Crystal record: PdNiGeSi (Pmm2)

The starting structure is that of NiSi (Pmmn), with half of the Ni replaced by Pd and half of the Si replaced by Ge in one ordered arrangement.

Method
VASP relaxed the cell in PBEsol, with PBE PAW potentials (Si, Ni, Ge_d, Pd), a 500 eV cutoff, Gaussian smearing of 0.1 eV. A copy was also relaxed with the machine-learned potential MACE-MPA-0.

Computing times, on virtual CPUs of a shared server
Method | k-points | One run
PBEsol (VASP) | 12×12×8 | 2.3 min on 1 CPU
MACE-MPA-0 | n/a | under 1 s on 1 CPU
One run is the wall time to compute the 4-atom cell from scratch, at fixed geometry with those k-points, plus any analysis of its bands, orbitals and charges, which differs between methods.

The relaxed crystal lies within 0.1 Å of the higher symmetry P4mm. In a test of crystals so near a higher symmetry, about one in twenty had stopped over 1 meV per atom short of its minimum. The density of states is a broadened average over interpolated bands, and can be 20% or more from the value at the Fermi level itself. The properties listed below are for a state with no moment on Ni. The Fermi velocity is from interpolated bands, which at times puts it 10 to 20% too low.

Structure
The crystal is orthorhombic (Pmm2). Its primitive cell in POSCAR format:
PdNiGeSi
1.0
3.2661 0 0
0 3.3021 0
0 0 4.9747
Si Ni Ge Pd
1 1 1 1
Direct
0.5 0.5 0.8446
0.5 0.5 0.332
0 0 0.1647
0 0 0.6586

Properties
Property | PBEsol | MACE-MPA-0
Formation energy (eV/atom) | −0.408 | −0.305
Volume per atom (Å³) | 13.41 | 13.85
Bulk modulus (GPa) | 163 | 119
Density of states at E_F (states/eV per atom) | 0.29 | n/a
Shear modulus (GPa) | 44 | 40
Debye temperature from elasticity (K) | 327 | 313
Highest phonon at Γ (cm⁻¹) | 294 | 267
Mean Fermi velocity (10⁵ m/s) | 6.5 | n/a

It has no band gap in PBEsol, and the states at the Fermi level are mainly Ni d and Pd d.

Stability
At 0 K, PBEsol finds no imaginary vibration at the zone centre, though MACE-MPA-0 finds a vibration that is very soft or unstable.